Tetragonal Mn2Ir4GaAl from first principles

Mn2Ir4GaAl was derived from Fe2Ir4GaAl (P4/mmm) by replacing Fe by Mn.

PBEsol: plane-wave DFT (VASP), gave the structure
HSE06: hybrid DFT (our DFT code), relaxed for itself
MACE-MPA-0: machine-learned potential, relaxed for itself

Computing times, on virtual CPUs of a shared AMD EPYC server
Method | k-points | One run
PBEsol (VASP) | 9×9×6 | not given
r2SCAN+rVV10 (our DFT code) | 9×9×6 | 59 s on 1 CPU
HSE06 (our DFT code) | 7×7×5 | 59 s on 8 CPUs
MACE-MPA-0 | n/a | under 1 s on 1 CPU
PBEsol+DMFT (w2dynamics) | 10×10×8 | not given
One run is the wall time to compute the 8-atom cell from scratch, at fixed geometry with those k-points, plus any analysis of its bands, orbitals and charges, which differs between methods. DMFT's k-points and times are for primitive cells, which can have fewer atoms, and one run covers its bands and all the iterations of its loop.

The formation energy's elemental references include antiferromagnetic fcc Mn. The anisotropy is the energy with the spins across an axis, as a mean over such directions, less that with them along it. Here that axis is the crystal's main axis of symmetry. It is the spin-orbit part alone, with no dipolar or shape energy, for a perfectly ordered crystal at 0 K, from the magnetic force theorem on a finer k-mesh than the one listed (in the first method, 15×15×11). In tests on 17 metals, PBEsol gave the measured sign for 16, but came within a factor of two for only 10. HSE06 tends to make a metal's bands too wide and its moments too large, so a GGA is often nearer to measurement. Bulk Mn2Ir4GaAl was computed with parallel spins. At its relaxed geometry under PBEsol, the lower of two antiparallel starts ends about 20 meV per magnetic atom higher, and no other order was tried.

The crystal is tetragonal (P4/mmm). Its primitive cell in extended XYZ format, in Å:
8
Lattice="4.2435 0 0 0 4.2435 0 0 0 6.0044" pbc="T T T"
Al 2.122 2.122 0
Mn 0 0 0
Mn 2.122 2.122 3.002
Ga 0 0 3.002
Ir 0 2.122 1.486
Ir 0 2.122 4.518
Ir 2.122 0 1.486
Ir 2.122 0 4.518

Method | Formation energy (eV/atom) | Spin moment per atom (μB) | Volume per atom (Å³) | Magnetocrystalline anisotropy (positive for an easy axis), in meV/atom
PBEsol | −0.424 | 1.00 | 13.52 | 0.038
HSE06 | −0.687 | 1.08 | 13.86 | n/a
MACE-MPA-0 | −0.494 | n/a | 13.97 | n/a

It has no band gap in PBEsol, and the states at the Fermi level are mainly Ir d and Mn d. It has none in HSE06 either. Dynamical mean-field theory (PBEsol+DMFT in w2dynamics; U = 6 eV and J = 0.76 eV on Mn d) describes the paramagnet at 600 K. Such results depend on U and J. The paramagnet is a bad metal, in which d electrons of Mn scatter too strongly to form quasiparticles, so it has no mass enhancement. It has unscreened d moments of up to 3.7 μB.

At 0 K, PBEsol in our DFT code finds no imaginary vibration at the zone centre.